Relaxed structures: CdH12TeO9

In CdH12TeO9 at 3 GPa, every Cd atom was replaced by Mn or Zn. Each began in the structure of CdH12TeO9, and the atoms and the lattice relaxed at 3 GPa within its symmetry.

MnH12TeO9 (R3), at 3 GPa, spin-polarized, relaxed in HSE06 (VASP) (doubtful: two programs disagree under PBEsol):
{"group": "R3", "cell": {"a": 8.976, "c": 8.584}, "sites": [["H", "9b", 0.0296, 0.5722, 0.8463], ["H", "9b", 0.0688, 0.3507, 0.542], ["H", "9b", 0.1385, 0.7824, 0.8353], ["H", "9b", 0.169, 0.481, 0.406], ["Mn", "3a", 0, 0, 0.0078], ["O", "9b", 0.0064, 0.1969, 0.852], ["O", "9b", 0.1405, 0.6754, 0.8168], ["O", "9b", 0.1898, 0.4656, 0.2263], ["Te", "3a", 0, 0, 0.4505]]}

MnH12TeO9 (R3), at 3 GPa, spin-polarized, relaxed in PBEsol (GPAW) (doubtful: two programs disagree under PBEsol):
{"group": "R3", "cell": {"a": 8.891, "c": 8.376}, "sites": [["H", "9b", 0.0262, 0.5692, 0.8501], ["H", "9b", 0.0655, 0.348, 0.5384], ["H", "9b", 0.1415, 0.7888, 0.8402], ["H", "9b", 0.1688, 0.485, 0.3985], ["Mn", "3a", 0, 0, 0.0093], ["O", "9b", 0.0117, 0.1993, 0.8505], ["O", "9b", 0.1444, 0.6768, 0.8293], ["O", "9b", 0.1861, 0.4643, 0.2218], ["Te", "3a", 0, 0, 0.4368]]}

MnH12TeO9 (R3), at 3 GPa, spin-polarized, relaxed in r2SCAN (VASP) (doubtful: two programs disagree under PBEsol):
{"group": "R3", "cell": {"a": 8.923, "c": 8.487}, "sites": [["H", "9b", 0.0288, 0.5755, 0.8467], ["H", "9b", 0.0685, 0.3483, 0.5423], ["H", "9b", 0.1394, 0.7884, 0.836], ["H", "9b", 0.1719, 0.4804, 0.4051], ["Mn", "3a", 0, 0, 0.0102], ["O", "9b", 0.0031, 0.1945, 0.853], ["O", "9b", 0.1411, 0.68, 0.8174], ["O", "9b", 0.1909, 0.4637, 0.2251], ["Te", "3a", 0, 0, 0.4451]]}

ZnH12TeO9 (R3), at 3 GPa, relaxed in HSE06 (VASP):
{"group": "R3", "cell": {"a": 8.885, "c": 8.507}, "sites": [["H", "9b", 0.0342, 0.5696, 0.842], ["H", "9b", 0.0725, 0.3553, 0.5476], ["H", "9b", 0.1423, 0.7818, 0.8315], ["H", "9b", 0.1718, 0.4845, 0.409], ["O", "9b", 0.0099, 0.1949, 0.8557], ["O", "9b", 0.1457, 0.6746, 0.8119], ["O", "9b", 0.188, 0.464, 0.2277], ["Te", "3a", 0, 0, 0.4503], ["Zn", "3a", 0, 0, 0.0061]]}

ZnH12TeO9 (R3), at 3 GPa, relaxed in PBEsol (GPAW):
{"group": "R3", "cell": {"a": 8.815, "c": 8.265}, "sites": [["H", "9b", 0.0303, 0.5663, 0.845], ["H", "9b", 0.0696, 0.3529, 0.5445], ["H", "9b", 0.144, 0.7875, 0.8369], ["H", "9b", 0.1715, 0.4886, 0.4017], ["O", "9b", 0.0154, 0.1972, 0.855], ["O", "9b", 0.1488, 0.6757, 0.8236], ["O", "9b", 0.1839, 0.463, 0.2228], ["Te", "3a", 0, 0, 0.4357], ["Zn", "3a", 0, 0, 0.0077]]}

ZnH12TeO9 (R3), at 3 GPa, relaxed in r2SCAN (VASP):
{"group": "R3", "cell": {"a": 8.834, "c": 8.409}, "sites": [["H", "9b", 0.0333, 0.5718, 0.8422], ["H", "9b", 0.0722, 0.3536, 0.548], ["H", "9b", 0.1431, 0.7868, 0.8322], ["H", "9b", 0.1742, 0.4846, 0.4082], ["O", "9b", 0.0083, 0.1934, 0.8567], ["O", "9b", 0.1462, 0.678, 0.8124], ["O", "9b", 0.1885, 0.4623, 0.2266], ["Te", "3a", 0, 0, 0.4448], ["Zn", "3a", 0, 0, 0.0085]]}
